Relaxed structures: HfTa

The Ta and Hf atoms of HfTa were arranged in different patterns on the sites that they share. All patterns used one cell of 8 atoms, and the atoms and the lattice relaxed.

HfTa (Cmmm), relaxed in PBE (VASP):
{"group": "Cmmm", "cell": {"a": 3.416, "b": 4.809, "c": 4.862}, "sites": [["Hf", "2c", 0, 0.5, 0.5], ["Ta", "2a", 0, 0, 0]]}

HfTa (Pm-3m), relaxed in PBE (VASP):
{"group": "Pm-3m", "cell": {"a": 3.421}, "sites": [["Hf", "1b", 0.5, 0.5, 0.5], ["Ta", "1a", 0, 0, 0]]}

HfTa (R-3m), unstable to distortion according to a learned potential, relaxed in PBE (VASP):
{"group": "R-3m", "cell": {"a": 9.653, "c": 5.941}, "sites": [["Hf", "3b", 0, 0, 0.5], ["Hf", "9e", 0, 0.5, 0], ["Ta", "3a", 0, 0, 0], ["Ta", "9d", 0, 0.5, 0.5]]}

HfTa (I41/amd), relaxed in PBE (VASP):
{"group": "I4_1/amd", "origin": 2, "cell": {"a": 6.838, "c": 6.829}, "sites": [["Hf", "8d", 0, 0, 0.5], ["Ta", "8c", 0, 0, 0]]}
